Relaxed structures: CoNi3

In CoNi3, a fraction x of the Ni atoms was replaced by Ru. Every composition used one cell of 8 atoms with 6 of these sites, and the atoms and the lattice relaxed.

CoNi3 (P4/mmm), spin-polarized, relaxed in r2SCAN:
{"group": "P4/mmm", "cell": {"a": 2.447, "c": 7.046}, "sites": [["Co", "1a", 0, 0, 0], ["Ni", "1b", 0, 0, 0.5], ["Ni", "2h", 0.5, 0.5, 0.2503]]}

CoNi3 (P4/mmm), spin-polarized, relaxed in HSE06:
{"group": "P4/mmm", "cell": {"a": 2.483, "c": 7.118}, "sites": [["Co", "1a", 0, 0, 0], ["Ni", "1b", 0, 0, 0.5], ["Ni", "2h", 0.5, 0.5, 0.2499]]}

CoNi2Ru (I4/mmm), relaxed in PBEsol:
{"group": "I4/mmm", "cell": {"a": 3.522, "c": 14.216}, "sites": [["Co", "4d", 0, 0.5, 0.25], ["Ni", "4c", 0, 0.5, 0], ["Ni", "4e", 0, 0, 0.1251], ["Ru", "4e", 0, 0, 0.371]]}

CoNi2Ru (I4/mmm), relaxed in HSE06:
{"group": "I4/mmm", "cell": {"a": 3.514, "c": 14.285}, "sites": [["Co", "4d", 0, 0.5, 0.25], ["Ni", "4c", 0, 0.5, 0], ["Ni", "4e", 0, 0, 0.1252], ["Ru", "4e", 0, 0, 0.3708]]}

Co2Ni3Ru3 (Immm), spin-polarized, relaxed in PBEsol:
{"group": "Immm", "cell": {"a": 3.585, "b": 3.587, "c": 14.301}, "sites": [["Co", "4i", 0, 0, 0.2476], ["Ni", "2a", 0, 0, 0], ["Ni", "4j", 0, 0.5, 0.3733], ["Ru", "2c", 0, 0, 0.5], ["Ru", "4j", 0, 0.5, 0.1294]]}

Co2Ni3Ru3 (Immm), spin-polarized, relaxed in HSE06 (doubtful):
{"group": "Immm", "cell": {"a": 3.657, "b": 3.748, "c": 14.751}, "sites": [["Co", "4i", 0, 0, 0.2495], ["Ni", "2c", 0, 0, 0.5], ["Ni", "4j", 0, 0.5, 0.3723], ["Ru", "2a", 0, 0, 0], ["Ru", "4j", 0, 0.5, 0.1274]]}

Co2NiRu5 (I4/mmm), spin-polarized, relaxed in PBEsol:
{"group": "I4/mmm", "cell": {"a": 3.655, "c": 14.633}, "sites": [["Co", "4e", 0, 0, 0.2528], ["Ni", "2b", 0, 0, 0.5], ["Ru", "2a", 0, 0, 0], ["Ru", "8g", 0, 0.5, 0.1288]]}

CoRu3 (P4/mmm), relaxed in r2SCAN:
{"group": "P4/mmm", "cell": {"a": 2.627, "c": 7.369}, "sites": [["Co", "1a", 0, 0, 0], ["Ru", "1b", 0, 0, 0.5], ["Ru", "2h", 0.5, 0.5, 0.2398]]}

CoRu3 (P4/mmm), relaxed in PBEsol:
{"group": "P4/mmm", "cell": {"a": 2.618, "c": 7.336}, "sites": [["Co", "1a", 0, 0, 0], ["Ru", "1b", 0, 0, 0.5], ["Ru", "2h", 0.5, 0.5, 0.2399]]}

CoRu3 (P4/mmm), relaxed in HSE06:
{"group": "P4/mmm", "cell": {"a": 2.604, "c": 7.36}, "sites": [["Co", "1a", 0, 0, 0], ["Ru", "1b", 0, 0, 0.5], ["Ru", "2h", 0.5, 0.5, 0.2414]]}
